Relaxed structures: TiRu3Al6

In TiRu3Al6 at 5 GPa, every Ru atom was replaced by Rh or Pt. Each began in the structure of TiRu3Al6, and the atoms and the lattice relaxed at 5 GPa within its symmetry.

TiRu3Al6 (Amm2), at 5 GPa, relaxed in PBEsol:
{"group": "Amm2", "cell": {"a": 4.314, "b": 4.31, "c": 14.641}, "sites": [["Al", "2a", 0, 0, 0.0064], ["Al", "2a", 0, 0, 0.1911], ["Al", "2a", 0, 0, 0.7992], ["Al", "2b", 0.5, 0, 0.2995], ["Al", "2b", 0.5, 0, 0.5072], ["Al", "2b", 0.5, 0, 0.6929], ["Ru", "2a", 0, 0, 0.3934], ["Ru", "2a", 0, 0, 0.6064], ["Ru", "2b", 0.5, 0, 0.1022], ["Ti", "2b", 0.5, 0, 0.9017]]}

TiRh3Al6 (Amm2), at 5 GPa, relaxed in PBEsol:
{"group": "Amm2", "cell": {"a": 4.323, "b": 4.335, "c": 14.607}, "sites": [["Al", "2a", 0, 0, 0.1986], ["Al", "2a", 0, 0, 0.8089], ["Al", "2a", 0, 0, 0.9968], ["Al", "2b", 0.5, 0, 0.3034], ["Al", "2b", 0.5, 0, 0.4952], ["Al", "2b", 0.5, 0, 0.6992], ["Rh", "2a", 0, 0, 0.3942], ["Rh", "2a", 0, 0, 0.605], ["Rh", "2b", 0.5, 0, 0.897], ["Ti", "2b", 0.5, 0, 0.1017]]}

TiPt3Al6 (Amm2), at 5 GPa, spin-polarized, relaxed in PBEsol:
{"group": "Amm2", "cell": {"a": 4.516, "b": 4.529, "c": 14.042}, "sites": [["Al", "2a", 0, 0, 0.1981], ["Al", "2a", 0, 0, 0.8063], ["Al", "2a", 0, 0, 0.9988], ["Al", "2b", 0.5, 0, 0.2986], ["Al", "2b", 0.5, 0, 0.4964], ["Al", "2b", 0.5, 0, 0.6992], ["Pt", "2a", 0, 0, 0.3923], ["Pt", "2a", 0, 0, 0.609], ["Pt", "2b", 0.5, 0, 0.8987], ["Ti", "2b", 0.5, 0, 0.1026]]}
